Relaxed structures from a DFT study of Sb on B's site in BP (F-43m); neutral

They can include metastable forms, forms that only their symmetry keeps from distorting, and reference structures, such as a clean host or a free molecule. Many lattices were held, and may come from another functional.

A supercell with the defect (31 B, 32 P and 1 Sb atoms), relaxed in r2SCAN:
64
Lattice="0 9.0641 0 -9.0641 0 0 0 0 9.0641" pbc="T T T"
B -2.312 2.312 0.002
B -6.738 6.738 0.002
P -3.396 1.128 1.13
P -5.634 3.417 1.128
P -1.128 3.395 1.13
P -3.417 5.633 1.128
P -7.922 5.655 1.13
P -5.655 7.922 1.13
P -7.678 1.372 1.374
P -1.372 7.678 1.374
B -2.312 0.001 2.314
B -4.522 2.261 2.263
B -0.001 2.312 2.314
B -6.789 4.528 2.263
B -2.261 4.522 2.263
B -9.05 6.738 2.314
B -4.528 6.789 2.263
B -6.738 9.049 2.314
P -5.634 1.127 3.419
P -1.128 1.128 3.397
P -7.924 3.417 3.419
P -3.389 3.389 3.391
P -1.127 5.633 3.419
P -5.661 5.661 3.391
P -7.922 7.922 3.397
P -3.417 7.923 3.419
B -6.789 2.261 4.53
B -2.261 2.261 4.524
B -9.057 4.525 4.527
B -4.525 4.525 4.527
B -6.789 6.789 4.524
B -2.261 6.789 4.53
B -9.057 9.057 4.527
B -4.525 9.057 4.527
P -3.417 1.127 5.635
P -1.127 3.417 5.635
P -7.924 5.633 5.635
P -5.634 7.923 5.635
P -7.922 1.128 5.657
P -5.661 3.389 5.663
P -3.389 5.661 5.663
P -1.128 7.922 5.657
B -6.738 0.001 6.74
B -9.05 2.312 6.74
B -0.001 6.738 6.74
B -2.312 9.049 6.74
B -4.528 2.261 6.791
B -6.789 4.522 6.791
B -2.261 4.528 6.791
B -4.522 6.789 6.791
P -1.372 1.372 7.68
P -7.679 7.679 7.681
P -5.655 1.128 7.924
P -7.922 3.395 7.924
P -3.417 3.417 7.925
P -5.634 5.633 7.925
P -1.128 5.655 7.924
P -3.396 7.922 7.924
B -6.738 2.312 9.051
B -9.057 4.525 9.059
B -4.525 4.525 9.059
B -2.312 6.738 9.051
Sb -9.057 9.057 9.06
B -4.525 9.057 9.059

A supercell with the defect (107 B, 108 P and 1 Sb atoms), relaxed in r2SCAN:
216
Lattice="0 13.5962 0 -13.5962 0 0 0 0 13.5962" pbc="T T T"
B -11.269 2.327 0.002
B -6.799 2.267 0
B -2.336 2.333 0.006
B -0.003 4.538 0.003
B -9.04 4.555 0.001
B -4.56 4.56 0
B -11.328 6.796 0
B -6.797 6.799 -0.001
B -2.268 6.797 -0.001
B -9.035 9.036 0
B -11.262 11.259 0.006
B -6.798 11.327 -0.001
B -9.057 13.593 0.003
P -7.927 1.134 1.138
P -3.413 1.137 1.134
P -10.155 3.44 1.142
P -5.672 3.404 1.134
P -1.139 3.41 1.139
P -12.462 5.668 1.138
P -7.92 5.676 1.136
P -3.405 5.67 1.134
P -10.191 7.924 1.134
P -5.673 7.922 1.134
P -1.134 7.925 1.134
P -12.458 10.183 1.134
P -7.925 10.191 1.134
P -3.433 10.163 1.133
P -10.186 12.457 1.139
P -5.67 12.461 1.134
P -1.334 12.261 1.334
P -12.201 1.395 1.418
B -6.798 0 2.268
B -2.316 0.011 2.316
B -9.049 2.27 2.274
B -4.538 2.27 2.269
B -0.006 2.333 2.336
B -11.325 4.546 2.274
B -6.797 4.535 2.269
B -2.27 4.539 2.27
B -9.06 6.799 2.269
B -4.534 6.798 2.267
B 0.001 6.797 2.268
B -11.326 9.058 2.269
B -6.797 9.062 2.267
B -2.268 9.055 2.268
B -13.584 11.279 2.316
B -9.056 11.325 2.27
B -4.54 11.328 2.268
B -11.262 13.59 2.336
P -10.153 1.135 3.444
P -5.67 1.134 3.404
P -1.134 1.137 3.413
P -12.46 3.442 3.444
P -7.925 3.402 3.405
P -3.4 3.4 3.4
P -10.193 5.671 3.405
P -5.664 5.665 3.401
P -1.134 5.67 3.405
P -12.461 7.925 3.404
P -7.93 7.931 3.401
P -3.402 7.927 3.402
P -10.196 10.196 3.4
P -5.669 10.193 3.402
P -1.133 10.163 3.433
P -12.458 12.461 3.413
P -7.925 12.461 3.405
P -3.433 12.462 3.433
B -13.594 0.001 4.54
B -11.324 2.272 4.546
B -6.797 2.268 4.537
B -2.268 2.27 4.538
B -9.063 4.533 4.535
B -4.533 4.533 4.533
B -11.327 6.798 4.537
B -6.798 6.798 4.533
B -2.267 6.798 4.534
B -9.062 9.063 4.533
B -4.532 9.064 4.532
B -11.326 11.327 4.538
B -6.797 11.328 4.534
B -2.268 11.328 4.54
B -9.035 -0.001 4.56
B -4.551 0.003 4.551
B 0 4.56 4.56
B -13.592 9.044 4.551
P -12.46 1.135 5.672
P -7.92 1.133 5.678
P -3.404 1.134 5.67
P -10.193 3.402 5.675
P -5.666 3.4 5.666
P -1.134 3.404 5.672
P -12.463 5.675 5.678
P -7.931 5.665 5.667
P -3.401 5.665 5.664
P -10.195 7.929 5.666
P -5.666 7.93 5.666
P -1.134 7.922 5.673
P -12.461 10.192 5.67
P -7.93 10.194 5.664
P -3.402 10.193 5.669
P -10.192 12.462 5.672
P -5.673 12.462 5.673
P -1.134 12.461 5.67
B -11.328 -0.001 6.799
B -6.797 0 6.797
B -2.268 0 6.798
B -9.061 2.268 6.801
B -4.537 2.268 6.797
B 0 2.267 6.799
B -11.328 4.534 6.801
B -6.799 4.532 6.799
B -2.269 4.535 6.797
B -9.063 6.797 6.799
B -4.533 6.798 6.798
B 0.001 6.799 6.797
B -11.327 9.059 6.797
B -6.798 9.063 6.798
B -2.267 9.062 6.798
B -9.06 11.326 6.797
B -4.534 11.328 6.797
B 0.001 11.327 6.798
P -10.194 1.131 7.929
P -5.678 1.133 7.92
P -1.138 1.134 7.927
P -12.464 3.401 7.929
P -7.932 3.399 7.933
P -3.405 3.402 7.925
P -10.196 5.663 7.932
P -5.667 5.665 7.931
P -1.136 5.676 7.92
P -12.463 7.917 7.92
P -7.931 7.929 7.931
P -3.401 7.931 7.93
P -10.193 10.19 7.924
P -5.664 10.194 7.93
P -1.134 10.191 7.925
P -12.462 12.458 7.927
P -7.92 12.46 7.92
P -3.405 12.461 7.925
B -4.56 -0.001 9.035
B -2.274 2.27 9.049
B -0.001 4.555 9.04
B 0 9.036 9.035
B -11.325 11.322 9.049
B -9.04 13.594 9.04
B -11.33 2.265 9.064
B -6.801 2.268 9.061
B -9.065 4.53 9.065
B -4.535 4.533 9.063
B -11.328 6.794 9.061
B -6.799 6.797 9.063
B -2.269 6.799 9.06
B -9.063 9.06 9.063
B -4.533 9.063 9.062
B -6.797 11.326 9.06
B -2.27 11.325 9.056
B -0.003 13.593 9.057
P -12.467 1.129 10.193
P -7.929 1.131 10.194
P -3.444 1.135 10.153
P -10.2 3.396 10.2
P -5.675 3.402 10.193
P -1.142 3.44 10.155
P -12.464 5.667 10.194
P -7.932 5.663 10.196
P -3.405 5.671 10.193
P -10.193 7.92 10.193
P -5.666 7.929 10.195
P -1.134 7.924 10.192
P -12.46 10.151 10.153
P -7.924 10.19 10.193
P -3.4 10.196 10.196
P -10.155 12.453 10.155
P -5.672 12.462 10.192
P -1.139 12.457 10.186
B -6.799 -0.001 11.328
B -9.064 2.265 11.33
B -4.546 2.272 11.324
B -0.002 2.327 11.269
B -11.33 4.532 11.33
B -6.801 4.534 11.328
B -2.274 4.546 11.325
B -9.061 6.794 11.328
B -4.537 6.798 11.327
B 0 6.796 11.328
B -11.324 9.049 11.324
B -6.797 9.059 11.327
B -2.268 9.058 11.326
B -9.049 11.322 11.325
B -4.538 11.327 11.326
B -0.006 11.259 11.262
B -11.269 13.593 11.269
B -2.336 13.59 11.262
P -1.418 1.395 12.201
P -12.2 12.176 12.2
P -10.193 1.129 12.467
P -5.672 1.135 12.46
P -12.467 3.402 12.467
P -7.929 3.401 12.464
P -3.444 3.442 12.46
P -10.194 5.667 12.464
P -5.678 5.675 12.463
P -1.138 5.668 12.462
P -12.46 7.923 12.46
P -7.92 7.917 12.463
P -3.404 7.925 12.461
P -10.153 10.151 12.46
P -5.67 10.192 12.461
P -1.134 10.183 12.458
P -7.927 12.458 12.462
P -3.412 12.461 12.458
Sb -13.546 0.047 13.547
B -4.54 0.001 13.594
B -4.551 9.044 13.592
B -13.594 9.055 13.594
B -2.316 11.279 13.584

A supercell with the defect (31 B, 32 P and 1 Sb atoms), relaxed in HSE06 with r2SCAN's correction to the forces for the k-mesh:
64
Lattice="0 9.0329 0 -9.0329 0 0 0 0 9.0329" pbc="T T T"
B -2.309 2.312 0.008
B -6.721 6.724 0.008
P -3.392 1.13 1.133
P -5.623 3.41 1.131
P -1.133 3.39 1.133
P -7.903 5.641 1.133
P -3.413 5.62 1.131
P -5.643 7.9 1.133
P -7.662 1.371 1.374
P -1.374 7.659 1.374
B -2.309 0.011 2.309
B -4.513 2.261 2.258
B -0.008 2.312 2.309
B -6.772 4.52 2.258
B -2.258 4.516 2.258
B -9.022 6.724 2.309
B -4.517 6.774 2.258
B -6.721 9.025 2.309
P -5.623 1.129 3.413
P -1.133 1.13 3.392
P -7.904 3.41 3.413
P -3.386 3.383 3.386
P -5.65 5.647 3.386
P -1.131 5.62 3.413
P -7.903 7.9 3.392
P -3.413 7.901 3.413
B -9.032 0.001 4.515
B -4.515 0.001 4.515
B -6.772 2.261 4.517
B -2.258 2.261 4.513
B -9.032 4.518 4.515
B -4.515 4.518 4.515
B -6.772 6.774 4.513
B -2.258 6.774 4.517
P -7.903 1.13 5.643
P -3.413 1.129 5.623
P -5.65 3.383 5.65
P -1.131 3.41 5.623
P -7.904 5.62 5.623
P -3.386 5.647 5.65
P -5.623 7.901 5.623
P -1.133 7.9 5.643
B -6.721 0.011 6.721
B -9.022 2.312 6.721
B -0.008 6.724 6.721
B -2.309 9.025 6.721
B -4.517 2.261 6.772
B -6.772 4.516 6.772
B -2.258 4.52 6.772
B -4.513 6.774 6.772
P -1.374 1.371 7.662
P -7.662 7.659 7.662
P -5.643 1.13 7.903
P -7.903 3.39 7.903
P -3.413 3.41 7.904
P -5.623 5.62 7.904
P -1.133 5.641 7.903
P -3.392 7.9 7.903
Sb -9.032 0.001 9.032
B -4.515 0.001 9.032
B -6.721 2.312 9.022
B -9.032 4.518 9.032
B -4.515 4.518 9.032
B -2.309 6.724 9.022

A supercell with the defect (31 B, 32 P and 1 Sb atoms), relaxed in PBEsol with r2SCAN's correction to the forces for the k-mesh:
64
Lattice="0 9.0421 0 -9.0421 0 0 0 0 9.0421" pbc="T T T"
B -2.313 2.315 0.01
B -6.727 6.729 0.01
P -3.396 1.131 1.134
P -5.628 3.414 1.133
P -1.134 3.393 1.134
P -7.911 5.646 1.134
P -3.417 5.625 1.133
P -5.649 7.908 1.134
P -7.66 1.382 1.384
P -1.384 7.658 1.384
B -2.313 0.013 2.313
B -4.518 2.264 2.261
B -0.01 2.315 2.313
B -6.779 4.525 2.261
B -2.261 4.52 2.261
B -9.03 6.729 2.313
B -4.522 6.781 2.261
B -6.727 9.032 2.313
P -5.628 1.13 3.417
P -1.134 1.131 3.396
P -7.912 3.414 3.417
P -3.389 3.387 3.389
P -1.133 5.625 3.417
P -5.656 5.653 3.389
P -7.911 7.908 3.396
P -3.417 7.909 3.417
B -9.041 0.001 4.52
B -4.52 0.001 4.52
B -6.779 2.264 4.522
B -2.261 2.264 4.518
B -9.041 4.522 4.52
B -4.52 4.522 4.52
B -6.779 6.781 4.518
B -2.261 6.781 4.522
P -7.911 1.131 5.649
P -3.417 1.13 5.628
P -1.133 3.414 5.628
P -7.912 5.625 5.628
P -5.628 7.909 5.628
P -1.134 7.908 5.649
P -5.656 3.387 5.656
P -3.389 5.653 5.656
B -6.727 0.013 6.727
B -9.03 2.315 6.727
B -0.01 6.729 6.727
B -2.313 9.032 6.727
B -4.522 2.264 6.779
B -6.779 4.52 6.779
B -2.261 4.525 6.779
B -4.518 6.781 6.779
P -1.384 1.382 7.66
P -7.66 7.658 7.66
P -5.649 1.131 7.911
P -7.911 3.393 7.911
P -3.417 3.414 7.912
P -5.628 5.625 7.912
P -1.134 5.646 7.911
P -3.396 7.908 7.911
Sb -9.041 0.001 9.041
B -4.52 0.001 9.041
B -6.727 2.315 9.03
B -9.041 4.522 9.041
B -4.52 4.522 9.041
B -2.313 6.729 9.03
